Computed properties of MnSbO4 (P2/c)

MnSbO4 was modelled from GdTaO4 (P2/c) by replacing Ta by Sb, then replacing Gd by Mn.

We optimised the atoms and lattice with plane-wave PBEsol in our DFT code, keeping the symmetry. For comparison we relaxed it with the machine-learned potential SevenNet-0 and r2SCAN (our DFT code).

Computing times, on virtual CPUs of a shared AMD EPYC server
Method | k-points | One run
PBEsol (our DFT code) | 7×6×7 | 1.7 min on 1 CPU
r2SCAN (our DFT code) | 7×6×7 | 95 s on 1 CPU
HLE17 (VASP) | 7×6×7 | not given
HISS (our DFT code) | 7×6×7 | 76 s on 12 CPUs
HSE06 (our DFT code) | 7×6×7 | 74 s on 12 CPUs
SevenNet-0 | n/a | under 1 s on 1 CPU
PBEsol+DMFT (w2dynamics) | 8×8×6 | not given
One run is the wall time to compute the 12-atom cell from scratch, at fixed geometry with those k-points, plus any analysis of its bands, orbitals and charges, which differs between methods. DMFT's k-points and times are for primitive cells, which can have fewer atoms, and one run covers its bands and all the iterations of its loop.

Spin-orbit coupling is left out of the properties listed below, though the crystal holds Sb. The formation energy's elemental references include antiferromagnetic fcc Mn. The density of states is a broadened average over interpolated bands, and can be 20% or more from the value at the Fermi level itself. Bulk MnSbO4 was computed with parallel spins. At its relaxed geometry under PBEsol, the lower of two antiparallel starts ends about 20 meV per magnetic atom higher, and no other order was tried.

{"space_group": "P2/c (No. 13)", "abc_angstrom": [4.591, 5.586, 5.064], "angles": [90, 90.86, 90], "sites": [["O", "4g", 0.2245, 0.1071, 0.0765], ["O", "4g", 0.2685, 0.6116, 0.0798], ["Mn", "2e", 0, 0.1549, 0.75], ["Sb", "2f", 0.5, 0.3315, 0.25]]}

At 0 K, PBEsol finds no imaginary vibration at the zone centre, though r2SCAN finds it unstable against strain.

Property | PBEsol | SevenNet-0 | r2SCAN
Band gap (eV) | 0.00 | n/a | 0.32
Formation energy (eV/atom) | −1.515 | n/a | −1.762
Spin moment per atom (μB) | 0.66 | n/a | 0.67
Volume per atom (Å³) | 10.82 | 11.54 | 10.94
Bulk modulus (GPa) | 177 | n/a | n/a
Density of states within 0.4 eV of E_F (states/eV per atom) | 0.29 | n/a | n/a

It has no band gap in PBEsol, and the states at the Fermi level are mainly Mn d and O p. Dynamical mean-field theory (PBEsol+DMFT in w2dynamics; U = 6.8 eV and J = 0.76 eV on Mn d; a static U of 8 eV on O p and 2 eV on Sb p) describes the paramagnet at 600 K. Such results depend on U and J, and a gap is typically 0.6 eV off. The paramagnet is an insulator, whose states are 60% Mn d just below the gap and 67% just above. It has a gap of about 0.6 eV and unscreened d moments of up to 3.8 μB.

A sample of this composition has been made, with a cell that fits P42/mnm (Westin et al., 1993).